Relaxed structures: TaNb2P3

The amount of Mo in TaNb2P3 was varied, by putting it in place of one Nb atom (site 1 of 3) in cells of 36, 24 and 12 atoms. In each cell the atoms and the lattice relaxed.

TaNb2P3 (C2), relaxed in r2SCAN (VASP):
{"group": "C2", "cell": {"a": 4.711, "b": 11.438, "c": 7.445, "beta": 108.32}, "sites": [["Nb", "2a", 0, 0.4995, 0], ["Nb", "2b", 0, 0.75, 0.5], ["Nb", "4c", 0.1657, 0.2498, 0.8331], ["P", "2a", 0, 0.0825, 0], ["P", "2b", 0, 0.3335, 0.5], ["P", "4c", 0.1658, 0.8328, 0.8333], ["P", "4c", 0.1662, 0.5826, 0.3335], ["Ta", "4c", 0.1657, 0.9999, 0.3334]]}

TaNb2P3 (C2), relaxed in PBE (GPAW):
{"group": "C2", "cell": {"a": 4.725, "b": 11.436, "c": 7.465, "beta": 108.29}, "sites": [["Nb", "2a", 0, 0.4996, 0], ["Nb", "2b", 0, 0.7502, 0.5], ["Nb", "4c", 0.1659, 0.25, 0.8332], ["P", "2a", 0, 0.0825, 0], ["P", "2b", 0, 0.3329, 0.5], ["P", "4c", 0.1658, 0.5828, 0.333], ["P", "4c", 0.1663, 0.8325, 0.8335], ["Ta", "4c", 0.1656, 0, 0.3335]]}

TaNb2P3 (C2), relaxed in PBEsol (CP2K):
{"group": "C2", "cell": {"a": 4.705, "b": 11.341, "c": 7.433, "beta": 108.29}, "sites": [["Nb", "2a", 0, 0.4996, 0], ["Nb", "2b", 0, 0.7504, 0.5], ["Nb", "4c", 0.1656, 0.2501, 0.833], ["P", "2a", 0, 0.0821, 0], ["P", "2b", 0, 0.3335, 0.5], ["P", "4c", 0.1656, 0.8327, 0.8332], ["P", "4c", 0.1665, 0.5822, 0.3338], ["Ta", "4c", 0.1657, 0.0001, 0.3334]]}

Mo substituting for Nb (site 1 of 3) in TaNb2P3 (C2), 8.33% Mo, relaxed in r2SCAN (VASP):
36
Lattice="0.0028 -5.7156 7.0509 0.0028 5.7156 7.0509 -7.0513 5.7156 -0.0028" pbc="T T T"
Ta -0.008 -0.003 2.356
P -2.351 0.951 2.351
Nb -3.525 2.861 3.526
P -5.876 3.808 3.527
Ta -2.339 -0.003 4.694
P -4.69 0.938 4.728
Ta -4.694 5.712 4.688
P -7.048 6.667 4.696
P -1.173 -1.914 5.874
Nb -5.873 2.847 5.877
Nb -1.179 2.859 5.875
P -3.524 3.814 5.871
Mo -4.698 -0.011 7.049
P -2.378 0.936 7.044
Nb -2.338 5.707 7.05
P -4.698 6.653 7.049
Nb -0.007 -0.009 7.051
P -7.018 0.936 7.054
Nb -1.166 -2.856 8.226
P -3.531 -1.9 8.213
Nb -3.523 2.847 8.221
P -5.872 3.814 8.227
P -1.172 3.801 8.227
Nb -5.865 8.573 8.222
Ta -2.358 0.001 9.394
P -4.706 0.938 9.37
P -0.001 0.946 9.405
Ta -4.702 5.712 9.41
P -1.171 -1.895 10.576
Nb -5.871 2.861 10.572
Nb -1.171 2.853 10.576
P -3.521 3.808 10.571
P -2.341 0.946 11.747
Ta -7.035 5.716 11.755
Nb -3.528 2.857 12.927
P -5.863 3.816 12.936

Mo substituting for Nb (site 1 of 3) in TaNb2P3 (C2), 8.33% Mo, relaxed in PBE (GPAW):
36
Lattice="0.0051 -5.7184 7.0704 0.0051 5.7184 7.0704 -7.0709 5.7184 -0.0051" pbc="T T T"
Ta -0.008 -0.003 2.363
P -2.358 0.954 2.354
Nb -3.534 2.865 3.535
P -5.891 3.804 3.535
Ta -2.343 -0.003 4.706
P -4.701 0.941 4.741
Ta -4.705 5.716 4.699
P -7.065 6.673 4.709
P -1.172 -1.919 5.891
Nb -5.886 2.85 5.892
Nb -1.18 2.862 5.892
P -3.53 3.813 5.887
P -5.879 9.532 5.9
Mo -4.709 -0.011 7.067
Nb -0.005 -0.007 7.07
P -7.037 0.937 7.071
P -2.381 0.937 7.063
Nb -2.342 5.711 7.069
P -4.709 6.657 7.067
Nb -1.167 -2.856 8.247
P -3.539 -1.905 8.234
Nb -3.532 2.85 8.242
P -5.887 3.813 8.247
P -1.175 3.8 8.248
Nb -5.88 8.579 8.243
Ta -2.361 0.001 9.421
P -4.717 0.941 9.393
P 0.001 0.949 9.427
Ta -4.712 5.716 9.435
P -1.171 -1.903 10.605
Nb -5.884 2.865 10.599
Nb -1.171 2.857 10.605
P -3.527 3.804 10.599
P -2.343 0.949 11.782
Ta -7.051 5.72 11.783
Nb -3.532 2.86 12.962

Mo substituting for Nb (site 1 of 3) in TaNb2P3 (C2), 8.33% Mo, relaxed in PBEsol (CP2K):
36
Lattice="0.0026 -5.6753 7.0378 0.0026 5.6753 7.0378 -7.0381 5.6753 -0.0026" pbc="T T T"
P -2.346 0.94 2.35
Ta -0.008 -0.003 2.351
Nb -3.519 2.844 3.52
P -5.865 3.782 3.522
Ta -2.335 -0.003 4.686
P -4.682 0.928 4.714
Ta -4.686 5.675 4.68
P -7.036 6.615 4.685
P -1.171 -1.903 5.863
Nb -5.861 2.829 5.867
Nb -1.178 2.84 5.864
P -3.518 3.787 5.859
P -5.858 9.462 5.872
Mo -4.689 -0.011 7.036
Nb -0.007 -0.005 7.038
P -7.008 0.926 7.041
P -2.371 0.926 7.031
Nb -2.334 5.67 7.037
P -4.689 6.604 7.036
Nb -1.163 -2.835 8.211
P -3.521 -1.889 8.2
Nb -3.518 2.829 8.205
P -5.861 3.787 8.213
P -1.17 3.772 8.212
Nb -5.854 8.516 8.208
Ta -2.353 0.003 9.377
P -4.697 0.928 9.358
P 0 0.936 9.389
Ta -4.693 5.675 9.392
P -1.169 -1.881 10.556
Nb -5.86 2.844 10.552
Nb -1.169 2.837 10.556
P -3.514 3.782 10.55
P -2.338 0.936 11.724
Ta -7.023 5.679 11.733
Nb -3.522 2.841 12.902

Mo substituting for Nb (site 1 of 3) in TaNb2P3 (C2), 12.5% Mo, relaxed in r2SCAN (VASP):
24
Lattice="2.3523 -5.6909 0.0034 2.3551 -0.0031 7.0532 -7.0523 -5.6889 -0.0018" pbc="T T T"
P -4.674 -10.455 0.002
Nb 0.004 -5.7 0.006
P -2.376 -4.761 0.002
Nb -1.181 -8.539 1.175
P -3.535 -7.574 1.165
Nb 1.188 -2.842 1.171
P -1.176 -1.911 1.179
P -4.707 -4.757 2.326
Ta -2.358 -5.688 2.356
Ta 2.345 -5.695 2.354
P 0.001 -4.749 2.357
Nb -3.523 -8.525 3.517
P -1.17 -7.589 3.527
Nb -1.174 -2.849 3.533
P 1.176 -1.9 3.53
Ta -4.686 -5.691 4.696
Ta 0.013 -5.693 4.702
P -2.34 -4.759 4.726
P 2.363 -4.748 4.701
Nb -1.177 -8.539 5.885
P -3.513 -7.585 5.887
P 1.182 -7.594 5.878
Nb 1.174 -2.849 5.879
Mo -2.346 -5.697 7.05

Mo substituting for Nb (site 1 of 3) in TaNb2P3 (C2), 12.5% Mo, relaxed in PBE (GPAW):
24
Lattice="2.3594 -5.6932 0.0041 2.3639 -0.0032 7.074 -7.073 -5.691 -0.0037" pbc="T T T"
P -4.69 -10.458 0.001
Nb 0.004 -5.7 0.006
P -2.381 -4.762 0.001
Nb -1.185 -8.541 1.177
P -3.546 -7.58 1.167
Nb 1.191 -2.841 1.174
P -1.182 -1.915 1.181
P -4.722 -4.757 2.33
Ta -2.363 -5.689 2.364
Ta 2.352 -5.698 2.362
P 0.001 -4.748 2.361
Nb -3.533 -8.526 3.526
P -1.172 -7.598 3.536
Nb -1.177 -2.848 3.543
P 1.18 -1.907 3.541
Ta -4.699 -5.692 4.707
Ta 0.015 -5.694 4.715
P -2.345 -4.758 4.741
P 2.372 -4.748 4.718
Nb -1.177 -8.54 5.902
P -3.521 -7.592 5.903
P 1.189 -7.6 5.896
Nb 1.18 -2.848 5.897
Mo -2.352 -5.699 7.07

Mo substituting for Nb (site 1 of 3) in TaNb2P3 (C2), 12.5% Mo, relaxed in PBEsol (CP2K):
24
Lattice="2.3478 -5.6516 0.0032 2.3496 -0.0032 7.0384 -7.0389 -5.6497 -0.0008" pbc="T T T"
P -4.669 -10.384 0.003
Nb 0.004 -5.658 0.006
P -2.368 -4.731 0.002
Nb -1.18 -8.478 1.171
P -3.527 -7.524 1.166
Nb 1.185 -2.818 1.17
P -1.175 -1.9 1.177
Ta 2.34 -5.655 2.349
P -4.698 -4.728 2.327
Ta -2.352 -5.647 2.352
P 0.002 -4.72 2.354
Nb -3.517 -8.463 3.512
P -1.168 -7.537 3.519
Nb -1.172 -2.825 3.525
P 1.173 -1.887 3.523
Ta 0.011 -5.652 4.692
Ta -4.678 -5.65 4.688
P -2.337 -4.729 4.712
P 2.357 -4.721 4.689
Nb -1.174 -8.475 5.873
P -3.509 -7.536 5.873
P 1.178 -7.543 5.864
Nb 1.171 -2.827 5.867
Mo -2.343 -5.658 7.036

Mo substituting for Nb (site 1 of 3) in TaNb2P3 (C2), 25% Mo, relaxed in r2SCAN (VASP):
12
Lattice="-4.6954 0 0.0036 -2.3477 5.6618 0.0018 2.3531 0 -7.0408" pbc="T T T"
Nb -3.513 2.832 -5.872
P -1.183 3.78 -5.871
Ta -2.359 0.001 -4.689
P -0.005 0.932 -4.713
Nb -1.171 2.834 -3.519
P -3.519 3.771 -3.517
Ta 0.017 0.001 -2.348
P -2.337 0.932 -2.324
Nb -3.524 2.832 -1.162
P -5.855 3.78 -1.163
P -4.695 0.913 0.004
Mo -4.695 5.653 0.004

Mo substituting for Nb (site 1 of 3) in TaNb2P3 (C2), 25% Mo, relaxed in PBE (GPAW):
12
Lattice="-4.7099 0 0.0018 -2.355 5.6649 0.0009 2.3576 0 -7.0616" pbc="T T T"
Nb -3.528 2.835 -5.892
P -1.19 3.778 -5.89
Ta -2.368 0.002 -4.703
P -0.008 0.935 -4.729
Nb -1.176 2.837 -3.53
P -3.531 3.766 -3.529
Ta 0.015 0.002 -2.357
P -2.344 0.935 -2.33
Nb -3.534 2.835 -1.166
P -5.872 3.778 -1.168
P -4.71 0.915 0.002
Mo -4.71 5.659 0.002

Mo substituting for Nb (site 1 of 3) in TaNb2P3 (C2), 25% Mo, relaxed in PBEsol (CP2K):
12
Lattice="-4.6866 0 0.0041 -2.3433 5.6204 0.0021 2.3494 0 -7.0289" pbc="T T T"
Nb -3.508 2.815 -5.861
P -1.179 3.749 -5.858
Ta -2.353 0.004 -4.68
P -0.004 0.921 -4.7
Nb -1.169 2.816 -3.512
P -3.512 3.742 -3.51
Ta 0.016 0.004 -2.344
P -2.334 0.921 -2.324
Nb -3.516 2.815 -1.16
P -5.845 3.749 -1.162
P -4.687 0.905 0.004
Mo -4.687 5.614 0.004
